Computed properties of BaSrAl8 (C2/m)

The starting structure is that of BaAl4 (I4/mmm), with 1/2 of the Ba replaced by Sr in one ordered arrangement.

How was it computed?
PBE: plane-wave DFT (VASP), gave the structure
PET-OMAD-S: machine-learned potential, relaxed for itself

Computing times, on virtual CPUs of a shared server
Method | k-points | One run
PBE (VASP) | 5×5×5 | 2.9 min on 1 CPU
r2SCAN (VASP) | 5×5×5 | 4.2 min on 2 CPUs
HSE06 (VASP) | 3×3×3 | 2.6 min on 8 CPUs
PET-OMAD-S | n/a | under 1 s on 1 CPU
One run is the wall time to compute the 10-atom cell from scratch, at fixed geometry with those k-points, plus any analysis of its bands, orbitals and charges, which differs between methods.

The relaxed crystal lies within 0.1 Å of the higher symmetry Cmmm. In a test of crystals so near a higher symmetry, about one in twenty had stopped over 1 meV per atom short of its minimum.

What does the calculation predict?
Property | Method and value
Formation energy (eV/atom) | PBE gives −0.232, PET-OMAD-S gives −0.215
Volume per atom (Å³) | PBE gives 23.12, PET-OMAD-S gives 22.35
Bulk modulus (GPa) | PET-OMAD-S gives 51

It has no band gap in PBE.

What is known of its stability?
At 0 K, PET-OMAD-S finds no imaginary vibration in a supercell of 80 atoms.

Where are the atoms?
The crystal is monoclinic (C2/m). Its primitive cell in extended XYZ format, in Å:
10
Lattice="3.2064 -5.6542 -0.0037 3.2064 5.6542 -0.0037 -0.0073 0 6.3773" pbc="T T T"
Al 1.602 -2.824 1.599
Al 1.602 2.824 1.599
Al 3.206 -1.331 -0.004
Al 3.206 1.331 -0.004
Al 4.804 -2.824 4.771
Al 4.804 2.824 4.771
Al 3.203 4.323 3.185
Al 3.203 -4.323 3.185
Sr 3.203 0 3.185
Ba 0 0 0